Relaxed structures: Ag2HgSnS2Te2

In Ag2HgSnS2Te2, one Hg atom in 4 was replaced by In or Tl. All runs used one cell of 32 atoms, in which the atoms and the lattice relaxed.

Ag2HgSnS2Te2 (C2), relaxed in HSE06:
{"group": "C2", "cell": {"a": 13.828, "b": 6.087, "c": 6.096, "beta": 115.02}, "sites": [["Ag", "4c", 0.2498, 0.9971, 0.3066], ["Hg", "2a", 0, 0.5001, 0], ["S", "4c", 0.1147, 0.2471, 0.3712], ["Sn", "2b", 0, 0.0309, 0.5], ["Te", "4c", 0.1349, 0.7658, 0.8723]]}

Ag2HgSnS2Te2 (C2), relaxed in r2SCAN0:
{"group": "C2", "cell": {"a": 13.821, "b": 6.042, "c": 6.033, "beta": 114.78}, "sites": [["Ag", "4c", 0.2498, 0.9944, 0.312], ["Hg", "2a", 0, 0.5056, 0], ["S", "4c", 0.1132, 0.2467, 0.3677], ["Sn", "2b", 0, 0.031, 0.5], ["Te", "4c", 0.1352, 0.7661, 0.8707]]}

In substituting for Hg in Ag2HgSnS2Te2 (C2), 1 in 4, relaxed in r2SCAN:
32
Lattice="2.6459 6.1332 -5.5158 -2.6459 6.1332 5.5158 13.7615 0 0.0165" pbc="T T T"
Ag 5.254 6.093 -3.812
S 10.149 4.611 -3.5
S 3.292 7.667 -3.471
Sn 8.154 3.267 -2.743
Sn 1.365 6.344 -2.735
S 6.218 4.593 -2.024
S 13.185 7.66 -2.017
Ag 4.252 3.01 -1.714
Ag 11.198 6.124 -1.726
Ag 4.237 9.18 -1.674
Te 9.064 1.57 -0.655
Te 2.247 4.685 -0.663
Te 9.132 7.735 -0.686
Te 2.212 10.851 -0.714
Hg 0 3.117 0
Hg 6.881 6.187 0.008
Hg 0 9.265 0
In 6.881 12.17 0.008
Te 4.698 1.57 0.672
Te 11.515 4.685 0.679
Te 4.629 7.735 0.702
Te 11.55 10.851 0.73
Ag 9.509 3.01 1.731
Ag 2.563 6.124 1.742
Ag 9.524 9.18 1.69
S 7.544 4.593 2.041
S 0.577 7.66 2.034
Sn 5.607 3.267 2.759
Sn 12.397 6.344 2.752
S 3.613 4.611 3.516
S 10.469 7.667 3.488
Ag 8.507 6.093 3.828

In substituting for Hg in Ag2HgSnS2Te2 (C2), 1 in 4, relaxed in PBEsol:
32
Lattice="2.6422 6.0816 -5.5064 -2.6422 6.0816 5.5064 13.4971 0 -0.1012" pbc="T T T"
Ag 5.188 6.049 -3.849
S 10.036 4.571 -3.551
S 3.302 7.626 -3.471
Sn 8.012 3.25 -2.801
Sn 1.362 6.298 -2.734
S 6.06 4.571 -2.069
S 12.9 7.615 -2.131
Ag 10.985 6.077 -1.805
Ag 4.169 2.992 -1.706
Ag 4.165 9.102 -1.672
Te 8.928 1.554 -0.721
Te 8.978 7.648 -0.74
Te 2.191 10.747 -0.701
Te 2.223 4.643 -0.649
Hg 6.749 6.096 -0.051
In 6.749 12.064 -0.051
Hg 0 3.062 0
Hg 0 9.151 0
Te 11.274 4.643 0.548
Te 4.57 1.554 0.619
Te 4.519 7.648 0.639
Te 11.306 10.747 0.6
Ag 9.328 2.992 1.605
Ag 9.333 9.102 1.571
Ag 2.512 6.077 1.704
S 7.437 4.571 1.968
S 0.597 7.615 2.03
Sn 12.135 6.298 2.633
Sn 5.485 3.25 2.7
S 10.195 7.626 3.37
S 3.461 4.571 3.45
Ag 8.309 6.049 3.748

In substituting for Hg in Ag2HgSnS2Te2 (C2), 1 in 4, relaxed in HSE06:
32
Lattice="2.6485 6.1281 -5.5202 -2.6485 6.1281 5.5202 13.8351 0 0.0452" pbc="T T T"
Ag 5.286 6.114 -3.836
S 10.176 4.614 -3.486
S 3.28 7.663 -3.457
Sn 8.193 3.254 -2.744
Sn 1.364 6.331 -2.74
S 6.266 4.589 -2.033
S 13.266 7.652 -2.01
Ag 4.254 3.035 -1.677
Ag 11.231 6.148 -1.676
Ag 4.235 9.195 -1.634
Te 2.216 4.686 -0.665
Te 9.134 7.718 -0.66
Te 2.179 10.843 -0.712
Te 9.077 1.571 -0.641
Hg 0 3.07 0
Hg 6.918 6.113 0.023
Hg 0 9.203 0
In 6.918 12.146 0.023
Te 4.758 1.571 0.686
Te 11.619 4.686 0.711
Te 4.701 7.718 0.705
Te 11.656 10.843 0.757
Ag 9.581 3.035 1.722
Ag 2.604 6.148 1.722
Ag 9.6 9.195 1.679
S 7.569 4.589 2.078
S 0.569 7.652 2.055
Sn 5.642 3.254 2.789
Sn 12.471 6.331 2.785
S 3.659 4.614 3.531
S 10.555 7.663 3.502
Ag 8.549 6.114 3.881

Tl substituting for Hg in Ag2HgSnS2Te2 (C2), 1 in 4, spin-polarized, relaxed in r2SCAN:
32
Lattice="2.6412 6.1718 -5.5677 -2.6412 6.1718 5.5677 13.6604 0 -0.0213" pbc="T T T"
Ag 5.237 6.105 -3.853
S 3.238 7.669 -3.535
S 10.153 4.547 -3.38
Sn 14.956 6.38 -2.817
Sn 8.167 3.289 -2.745
S 6.242 4.633 -2.055
S 13.045 7.716 -2.063
Ag 4.254 3.074 -1.784
Ag 11.094 6.146 -1.664
Ag 4.205 9.149 -1.739
Te 9.038 7.843 -0.755
Te 9.152 1.723 -0.702
Te 2.21 4.725 -0.749
Te 2.244 10.891 -0.711
Hg 0 3.128 0
Hg 6.83 6.249 -0.011
Hg 0 9.34 0
Tl 6.83 12.266 -0.011
Te 4.508 1.723 0.681
Te 11.45 4.725 0.728
Te 4.622 7.843 0.733
Te 11.416 10.891 0.69
Ag 2.566 6.146 1.643
Ag 9.455 9.149 1.718
Ag 9.406 3.074 1.763
S 7.419 4.633 2.034
S 0.616 7.716 2.042
Sn 5.494 3.289 2.723
Sn -1.295 6.38 2.796
S 3.507 4.547 3.359
S 10.423 7.669 3.513
Ag 8.423 6.105 3.832

Tl substituting for Hg in Ag2HgSnS2Te2 (C2), 1 in 4, spin-polarized, relaxed in PBEsol:
32
Lattice="2.637 6.1141 -5.5477 -2.637 6.1141 5.5477 13.4132 0 -0.1283" pbc="T T T"
Ag 5.177 6.057 -3.888
S 10.026 4.532 -3.464
S 3.262 7.621 -3.516
Sn 14.72 6.325 -2.904
Sn 8.018 3.269 -2.816
S 12.783 7.656 -2.159
S 6.08 4.606 -2.098
Ag 4.17 3.041 -1.774
Ag 10.9 6.09 -1.75
Ag 4.137 9.09 -1.729
Te 8.996 1.689 -0.756
Te 8.906 7.736 -0.78
Te 2.193 4.664 -0.716
Te 2.216 10.784 -0.704
Hg 6.707 6.147 -0.064
Tl 6.707 12.171 -0.064
Hg 0 3.055 0
Hg 0 9.21 0
Te 4.417 1.689 0.628
Te 11.22 4.664 0.588
Te 11.197 10.784 0.576
Te 4.508 7.736 0.652
Ag 9.243 3.041 1.646
Ag 2.513 6.09 1.622
Ag 9.276 9.09 1.601
S 7.333 4.606 1.969
S 0.63 7.656 2.031
Sn 5.396 3.269 2.688
Sn -1.306 6.325 2.775
S 3.387 4.532 3.335
S 10.151 7.621 3.388
Ag 8.236 6.057 3.76

Tl substituting for Hg in Ag2HgSnS2Te2 (C2), 1 in 4, spin-polarized, relaxed in HSE06:
32
Lattice="2.6469 6.1611 -5.5738 -2.6469 6.1611 5.5738 13.7431 0 0.0038" pbc="T T T"
Ag 5.264 6.113 -3.881
S 3.229 7.659 -3.513
S 10.175 4.549 -3.371
Sn 15.04 6.357 -2.792
Sn 8.206 3.278 -2.749
S 6.289 4.617 -2.064
S 13.137 7.699 -2.06
Ag 4.25 3.092 -1.742
Ag 4.225 9.169 -1.708
Ag 11.134 6.161 -1.625
Te 9.175 1.725 -0.706
Te 2.179 4.716 -0.741
Te 9.05 7.824 -0.734
Te 2.215 10.87 -0.715
Hg 0 3.067 0
Hg 6.872 6.178 0.002
Hg 0 9.268 0
Tl 6.872 12.249 0.002
Te 4.568 1.725 0.71
Te 11.564 4.716 0.745
Te 4.693 7.824 0.738
Te 11.528 10.87 0.719
Ag 2.609 6.161 1.629
Ag 9.493 3.092 1.746
Ag 9.518 9.169 1.712
S 7.454 4.617 2.068
S 0.606 7.699 2.063
Sn 5.537 3.278 2.753
Sn -1.297 6.357 2.795
S 3.568 4.549 3.375
S 10.514 7.659 3.517
Ag 8.479 6.113 3.885

Tl substituting for Hg in Ag2HgSnS2Te2 (C2), 1 in 4, spin-polarized, relaxed in r2SCAN0:
32
Lattice="2.6169 6.1229 -5.5167 -2.6169 6.1229 5.5167 13.7206 0 0.067" pbc="T T T"
Ag 5.229 6.061 -3.795
S 3.195 7.606 -3.493
S 10.137 4.511 -3.301
Sn 8.185 3.254 -2.678
Sn 14.999 6.32 -2.707
S 6.285 4.588 -1.999
S 13.117 7.652 -1.969
Ag 4.247 3.067 -1.733
Ag 4.214 9.088 -1.7
Ag 11.117 6.115 -1.579
Te 9.158 1.711 -0.66
Te 2.177 4.698 -0.739
Te 9.035 7.785 -0.699
Te 2.216 10.804 -0.703
Hg 0 3.084 0
Hg 6.86 6.17 0.033
Hg 0 9.239 0
Tl 6.86 12.17 0.033
Te 4.562 1.711 0.727
Te 11.544 4.698 0.806
Te 4.686 7.785 0.766
Te 11.505 10.804 0.77
Ag 2.604 6.115 1.646
Ag 9.473 3.067 1.8
Ag 9.506 9.088 1.767
S 0.604 7.652 2.036
S 7.436 4.588 2.066
Sn 5.536 3.254 2.745
Sn -1.278 6.32 2.774
S 3.584 4.511 3.367
S 10.526 7.606 3.56
Ag 8.492 6.061 3.862
